Computed properties of VZr2Se2S4 (C2/m)

This crystal was built from HfZr2S6 (P-31m; itself made from ZrS2 by substitution) by replacing Hf by V, then replacing 33.3% of the S by Se in an ordered pattern.

Method
Our DFT code relaxed the cell in r2SCAN+D3(BJ), with our DFT code's soft PAW datasets, plane waves to 500 eV, Gaussian smearing of 0.1 eV. That geometry also served for LDA (VASP). A copy was also relaxed with rVV10 (our DFT code).

Computing times, on virtual CPUs of a shared AMD EPYC server
Method | k-points | One run
r2SCAN+D3(BJ) (our DFT code) | 6×6×6 | 2.1 min on 2 CPUs
rVV10 (our DFT code) | 6×6×6 | 2 min on 1 CPU
LDA (VASP) | 6×6×6 | not given
r2SCAN (our DFT code) | 6×6×6 | 2 min on 1 CPU
HSE12s (our DFT code) | 6×6×6 | 1.9 min on 12 CPUs
HSE06+D3(BJ) (our DFT code) | 6×6×6 | 2.8 min on 8 CPUs
HSE06+D3(BJ) (VASP) | 4×4×3 | not given
PBEsol+DMFT (w2dynamics) | 6×6×6 | not given
One run is the wall time to compute the 9-atom cell from scratch, at fixed geometry with those k-points, plus any analysis of its bands, orbitals and charges, which differs between methods. DMFT's k-points and times are for primitive cells, which can have fewer atoms, and one run covers its bands and all the iterations of its loop.

The formation energy's elemental references include the S8 molecule. The density of states is a broadened average over interpolated bands, and can be 20% or more from the value at the Fermi level itself. Bulk VZr2Se2S4 was computed with parallel spins. At its relaxed geometry under rVV10, the lower of two antiparallel starts ends about 30 meV per magnetic atom higher, and no other order was tried.

Structure
{"space_group": "C2/m (No. 12)", "abc_angstrom": [6.274, 10.744, 5.895], "angles": [90, 90.18, 90], "sites": [["S", "8j", 0.34, 0.3438, 0.238], ["Se", "4i", 0.3216, 0, 0.2693], ["Zr", "4g", 0, 0.3293, 0], ["V", "2a", 0, 0, 0]]}

Properties
Property | r2SCAN+D3(BJ) | rVV10 | LDA
Formation energy (eV/atom) | −1.460 | −1.279 | n/a
Spin moment per atom (μB) | 0.11 | 0.11 | 0.11
Volume per atom (Å³) | 22.08 | 22.40 | n/a
Bulk modulus (GPa) | n/a | 39 | n/a
Density of states within 0.4 eV of E_F (states/eV per atom) | 0.32 | 0.46 | 0.49
Shear modulus (GPa) | n/a | 22 | n/a

It has no band gap in r2SCAN+D3(BJ). Dynamical mean-field theory (PBEsol+DMFT in w2dynamics; U = 4.9 eV and J = 0.64 eV on V d; a static U of 3 eV on S p and 3 eV on Se p) describes the paramagnet at 600 K. Such results depend on U and J, and some true Mott insulators stay metals. The paramagnet is a metal whose quasiparticles are damped, so its mass enhancement is rough. It has a mass enhancement of 2.0 and unscreened d moments of up to 1.1 μB.

Stability
At 0 K, r2SCAN+D3(BJ) finds it unstable, with imaginary vibration at the zone centre (down to 378i cm⁻¹).